Crystal record: Mn4Fe3Al (Immm)

The starting structure is a calculated one from the Alexandria database (agm006055257).

Structure relaxed by PBEsol in the program Quantum ESPRESSO. Also run on that structure: MVS (VASP). Relaxed separately: the machine-learned potential MACE-MPA-0 and r2SCAN (VASP).

Computing times, on virtual CPUs of a shared Intel Xeon server
Method | k-points | One run
PBEsol (Quantum ESPRESSO) | 10×10×10 | 7.2 min on 16 CPUs
MVS (VASP) | 10×10×10 | not given
r2SCAN (VASP) | 10×10×10 | not given
MACE-MPA-0 | n/a | under 1 s on 1 CPU
PBEsol+DMFT (w2dynamics) | 10×10×10 | not given
One run is the wall time to compute the 8-atom cell from scratch, at fixed geometry with those k-points, plus any analysis of its bands, orbitals and charges, which differs between methods. DMFT's k-points and times are for primitive cells, which can have fewer atoms, and one run covers its bands and all the iterations of its loop.

The formation energy's elemental references include antiferromagnetic fcc Mn. MVS is the meta-GGA “made very simple”, a forerunner of SCAN. The density of states is a broadened average over interpolated bands, and can be 20% or more from the value at the Fermi level itself. Bulk Mn4Fe3Al was computed with parallel spins. At its relaxed geometry under PBEsol, one antiparallel start ends about 65 meV per magnetic atom higher, and no other order was tried.

Orthorhombic, Immm (No. 71), with a = 3.886 Å, b = 3.914 Å, c = 11.470 Å
Al 2c (0, 0, 1/2)
Mn 4i (0, 0, 0.2519), 4j (0, 1/2, 0.1339)
Fe 2a (0, 0, 0), 4j (1/2, 0, 0.1276)

Formation energy (eV/atom): MACE-MPA-0 gives −0.062
Spin moment per atom (μB): MVS gives 2.23, r2SCAN gives 2.77
Volume per atom (Å³): MACE-MPA-0 gives 11.38
Bulk modulus (GPa): MACE-MPA-0 gives 142
Density of states at E_F (states/eV per atom): MVS gives 0.98, r2SCAN gives 0.58

Dynamical mean-field theory (PBEsol+DMFT in w2dynamics; U = 6.6 eV and J = 0.82 eV on Fe d; U = 6 eV and J = 0.76 eV on Mn d) describes the paramagnet at 600 K. Such results depend on U and J. The paramagnet is a metal whose carriers scatter off the localised d electrons of Fe, so no mass enhancement is given. It has unscreened d moments of up to 2.2 μB.

At 0 K, MACE-MPA-0 finds no imaginary vibration in a supercell of 64 atoms.